Relaxed structures: Y2Rh3PdGa4

In Y2Rh3PdGa4, one Y atom in 6 was replaced by Ti, Zr or La. All runs used one cell of 30 atoms, in which the atoms and the lattice relaxed.

Y2Rh3PdGa4 (C222), relaxed in PBEsol:
{"group": "C222", "cell": {"a": 5.822, "b": 5.846, "c": 10.275}, "sites": [["Ga", "2c", 0, 0.5, 0.5], ["Ga", "2d", 0, 0, 0.5], ["Ga", "4k", 0.25, 0.25, 0.8684], ["Pd", "2b", 0, 0.5, 0], ["Rh", "2a", 0, 0, 0], ["Rh", "4k", 0.25, 0.25, 0.6336], ["Y", "4k", 0.25, 0.25, 0.2498]]}

Y2Rh3PdGa4 (C222), relaxed in r2SCAN:
{"group": "C222", "cell": {"a": 5.902, "b": 5.915, "c": 10.201}, "sites": [["Ga", "2c", 0, 0.5, 0.5], ["Ga", "2d", 0, 0, 0.5], ["Ga", "4k", 0.25, 0.25, 0.8693], ["Pd", "2b", 0, 0.5, 0], ["Rh", "2a", 0, 0, 0], ["Rh", "4k", 0.25, 0.25, 0.6319], ["Y", "4k", 0.25, 0.25, 0.2493]]}

Ti substituting for Y in Y2Rh3PdGa4 (C222), 1 in 6, relaxed in PBEsol:
30
Lattice="4.0796 4.1196 0 -8.1442 4.1047 0 0 0 10.2428" pbc="T T T"
Pd -2.023 2.038 0.012
Pd 2.028 2.076 0.012
Rh -4.07 4.11 0.048
Pd -2.03 6.17 0.053
Ga -1.977 4.049 1.388
Ga 2.042 4.117 1.37
Ga -6.162 4.17 1.388
Y 0.033 6.077 2.539
Y -4.093 6.262 2.539
Ti 0.002 2.057 2.734
Rh 2.042 4.117 3.723
Rh -5.781 4.077 3.754
Rh -2.358 4.142 3.754
Ga -0.126 3.995 4.897
Ga -8.014 4.224 4.897
Ga -1.988 2.062 5.019
Ga 1.993 2.053 5.019
Ga -2.03 6.17 5.156
Ga -4.07 4.11 5.498
Rh 0.081 5.95 6.445
Rh -4.14 6.389 6.445
Rh 0.002 2.057 6.475
Y -6.142 4.09 7.75
Y -1.997 4.13 7.75
Y 2.042 4.117 7.655
Ga -4.065 2.078 8.876
Ga 0.002 2.057 8.879
Ga -4.074 6.141 8.876
Rh 0.01 4.116 10.224
Rh 4.075 4.118 10.224

Ti substituting for Y in Y2Rh3PdGa4 (C222), 1 in 6, relaxed in r2SCAN:
30
Lattice="4.1294 4.1759 0 -8.2371 4.1542 0 0 0 10.1946" pbc="T T T"
Pd -2.054 2.07 0.012
Pd 2.062 2.099 0.012
Rh -4.115 4.161 0.037
Pd -2.05 6.249 0.045
Ga 2.068 4.172 1.339
Ga -2.001 4.113 1.357
Ga -6.229 4.21 1.357
Y 0.045 6.181 2.551
Y -4.146 6.318 2.551
Ti 0.004 2.084 2.772
Rh -5.987 4.101 3.744
Rh -2.243 4.222 3.744
Rh 2.068 4.172 3.698
Ga 0.075 0.109 4.945
Ga -0.068 4.06 4.945
Ga -1.969 2.096 4.975
Ga 1.976 2.073 4.975
Ga -2.05 6.249 5.18
Ga -4.115 4.161 5.333
Rh 0.123 6.094 6.395
Rh -4.224 6.405 6.395
Rh 0.004 2.084 6.469
Y 2.068 4.172 7.614
Y -6.19 4.142 7.686
Y -2.04 4.181 7.686
Ga -4.117 2.095 8.838
Ga -4.113 6.227 8.838
Ga 0.004 2.084 8.876
Rh 0.015 4.176 10.177
Rh 4.122 4.168 10.177

Zr substituting for Y in Y2Rh3PdGa4 (C222), 1 in 6, relaxed in PBEsol:
30
Lattice="4.1236 4.1281 0 -8.2242 4.1052 0 0 0 10.1794" pbc="T T T"
Pd -2.054 2.038 0.014
Pd 2.061 2.082 0.014
Rh -4.108 4.113 0.026
Rh 0.018 4.118 0.013
Rh 4.113 4.131 0.013
Pd -2.047 6.177 0.027
Ga -6.198 4.143 1.359
Ga -2.019 4.082 1.359
Ga 2.066 4.124 1.386
Zr 0.004 2.06 2.53
Y 0.071 6.106 2.536
Y -4.164 6.248 2.536
Rh -5.975 3.948 3.735
Rh 2.066 4.124 3.747
Rh -2.241 4.278 3.735
Ga 0.086 0.091 4.934
Ga 1.982 1.991 4.946
Ga -1.974 2.13 4.946
Ga -0.079 4.03 4.934
Ga -4.108 4.113 5.329
Ga -2.047 6.177 5.293
Rh 0.004 2.06 6.442
Rh 0.16 6.014 6.402
Rh -4.253 6.34 6.402
Y 2.066 4.124 7.607
Y -6.163 4.102 7.702
Y -2.054 4.123 7.702
Ga -4.111 2.058 8.82
Ga 0.004 2.06 8.846
Ga -4.105 6.168 8.82

Zr substituting for Y in Y2Rh3PdGa4 (C222), 1 in 6, relaxed in r2SCAN:
30
Lattice="4.1713 4.1859 0 -8.296 4.1392 0 0 0 10.1442" pbc="T T T"
Pd -2.075 2.057 0.019
Pd 2.091 2.113 0.019
Rh -4.14 4.155 0.017
Rh 0.029 4.175 0.013
Rh 4.158 4.182 0.013
Pd -2.055 6.248 0.021
Ga -2.033 4.129 1.335
Ga -6.248 4.18 1.335
Ga 2.093 4.178 1.378
Y 0.074 6.175 2.542
Y -4.183 6.321 2.542
Zr 0.008 2.085 2.551
Rh -6.036 4.043 3.722
Rh 2.093 4.178 3.75
Rh -2.245 4.266 3.722
Ga 0.09 0.108 4.93
Ga -0.074 4.062 4.93
Ga 1.995 2.037 4.957
Ga -1.98 2.133 4.957
Ga -2.055 6.248 5.205
Ga -4.14 4.155 5.293
Rh 0.008 2.085 6.443
Rh 0.147 6.097 6.355
Rh -4.256 6.399 6.355
Y 2.093 4.178 7.571
Y -6.215 4.132 7.664
Y -2.066 4.177 7.664
Ga -4.144 2.076 8.789
Ga -4.136 6.234 8.789
Ga 0.008 2.085 8.851

La substituting for Y in Y2Rh3PdGa4 (C222), 1 in 6, relaxed in PBEsol:
30
Lattice="4.1436 4.1505 0 -8.3123 4.1756 0 0 0 10.209" pbc="T T T"
Ga -6.241 4.176 1.301
Ga -2.079 4.159 1.301
Ga 2.068 4.155 1.388
Y -4.186 2.13 2.479
Y -4.135 6.204 2.479
La -0.004 2.079 2.686
Rh -2.042 4.111 3.723
Rh -6.279 4.224 3.723
Rh 2.068 4.155 3.846
Ga -4.16 4.167 4.983
Ga -2.089 6.242 4.957
Ga -2.212 2.096 5.203
Ga -0.025 4.281 5.197
Ga -6.109 6.239 5.203
Ga -4.152 8.204 5.197
Rh -0.004 2.079 6.344
Rh -4.329 2.24 6.51
Rh -3.992 6.095 6.51
Y 2.068 4.155 7.644
Y -2.04 4.12 7.696
Y -6.28 4.214 7.696
Ga -0.004 2.079 8.774
Ga 0.009 6.217 8.894
Ga -4.186 6.268 8.894
Rh -0.021 0.026 10.187
Pd -2.05 2.061 10.194
Pd 2.042 2.098 10.194
Rh 0.012 4.133 10.187
Rh -4.16 4.167 10.184
Pd -2.089 6.242 10.186

La substituting for Y in Y2Rh3PdGa4 (C222), 1 in 6, relaxed in r2SCAN:
30
Lattice="4.1891 4.1953 0 -8.3992 4.2163 0 0 0 10.1878" pbc="T T T"
Ga -6.305 4.218 1.292
Ga -2.101 4.2 1.292
Ga 2.091 4.199 1.37
Y -4.231 2.153 2.481
Y -4.175 6.265 2.481
La -0.003 2.101 2.676
Rh -6.325 4.244 3.729
Rh -2.081 4.175 3.729
Rh 2.091 4.199 3.846
Ga -4.203 4.209 4.999
Ga -2.109 6.307 4.978
Ga -2.238 2.12 5.18
Ga -0.026 4.332 5.175
Ga -6.168 6.298 5.18
Ga -4.191 8.282 5.175
Rh -0.003 2.101 6.307
Rh -4.357 2.25 6.499
Rh -4.049 6.169 6.499
Y 2.091 4.199 7.619
Y -2.06 4.163 7.672
Y -6.347 4.256 7.672
Ga -0.003 2.101 8.754
Ga -4.226 6.331 8.892
Ga 0.009 6.283 8.892
Rh -0.017 0.028 10.163
Pd -2.07 2.084 10.168
Pd 2.064 2.119 10.168
Rh -4.203 4.209 10.165
Rh 0.01 4.175 10.163
Pd -2.109 6.307 10.168
